Relaxed structures: FeCoPtNi

The amount of Pd in FeCoPtNi was varied, by putting it in place of one Ni atom in cells of 32 and 16 atoms. In each cell the atoms and the lattice relaxed.

Pd substituting for Ni in FeCoPtNi (Pmmm), 12.5% Pd, spin-polarized, relaxed in PBEsol (VASP):
{"group": "Fmmm", "cell": {"a": 7.369, "b": 14.428, "c": 14.52}, "sites": [["Co", "16j", 0.25, 0.25, 0.125], ["Co", "16n", 0.2483, 0, 0.1278], ["Fe", "16k", 0.25, 0.1247, 0.25], ["Fe", "16o", 0.2476, 0.1281, 0], ["Ni", "4a", 0, 0, 0], ["Ni", "8c", 0, 0.25, 0.25], ["Ni", "8h", 0, 0.2499, 0.5], ["Ni", "8i", 0, 0, 0.2501], ["Pd", "4b", 0, 0, 0.5], ["Pt", "16m", 0, 0.125, 0.1251], ["Pt", "16m", 0, 0.1274, 0.3725]]}

Pd substituting for Ni in FeCoPtNi (Pmmm), 25% Pd, spin-polarized, relaxed in PBEsol (VASP):
{"group": "Immm", "cell": {"a": 7.254, "b": 7.303, "c": 7.374}, "sites": [["Co", "8l", 0, 0.256, 0.2502], ["Fe", "8m", 0.2428, 0.5, 0.2492], ["Ni", "2b", 0, 0.5, 0.5], ["Ni", "2c", 0, 0, 0.5], ["Ni", "2d", 0, 0.5, 0], ["Pd", "2a", 0, 0, 0], ["Pt", "8n", 0.2449, 0.2448, 0.5]]}
